Cubic CsRbTeI6 from first principles

CsRbTeI6 was derived from Cs2SnI6 (Fm-3m) by replacing 50% of the Cs by Rb in an ordered pattern, then replacing Sn by Te.

PBEsol: plane-wave DFT (GPAW), gave the structure
HSE06: hybrid DFT (VASP), at the PBEsol geometry
PET-OMat-S: machine-learned potential, relaxed for itself
rSCAN: meta-GGA DFT (VASP), at the PBEsol geometry

Computing times, on virtual CPUs of a shared server
Method | k-points | One run
PBEsol (GPAW) | 4×4×4 | 1.8 min on 2 CPUs
rSCAN (VASP) | 4×4×4 | not given
HSE06 (VASP) | 2×2×2 | not given
PET-OMat-S | n/a | under 1 s on 1 CPU
One run is the wall time to compute the 9-atom cell from scratch, at fixed geometry with those k-points, plus any analysis of its bands, orbitals and charges, which differs between methods.

Spin-orbit coupling is left out of the properties listed below, though the crystal holds I and Te. The formation energy's elemental references include the I2 molecule.

data_CsRbTeI6
_symmetry_space_group_name_H-M 'F-43m'
_symmetry_Int_Tables_number 216
_cell_length_a 11.566
_cell_length_b 11.566
_cell_length_c 11.566
_cell_angle_alpha 90
_cell_angle_beta 90
_cell_angle_gamma 90
loop_
_atom_site_label
_atom_site_fract_x
_atom_site_fract_y
_atom_site_fract_z
Te1 0 0 0
I1 0 0 0.2532
Rb1 0.25 0.25 0.75
Cs1 0.25 0.25 0.25

Te has 6 I at 2.93 Å.

At 0 K, PBEsol finds a vibration that is very soft or unstable.

Property | Method and value
Band gap (eV) | PBEsol gives 1.10, HSE06 gives 1.80, rSCAN gives 1.41
Formation energy (eV/atom) | PBEsol gives −1.025, PET-OMat-S gives −0.936
Volume per atom (Å³) | PBEsol gives 42.98, PET-OMat-S gives 48.33
Bulk modulus (GPa) | PET-OMat-S gives 7
Harmonic-mean electron mass (m_e) | PBEsol gives 0.235
Highest TO phonon at Γ (cm⁻¹) | PBEsol gives 164, PET-OMat-S gives 153

In PBEsol the gap is indirect; the valence edge is mainly I p; the conduction edge is mainly Te p and I p.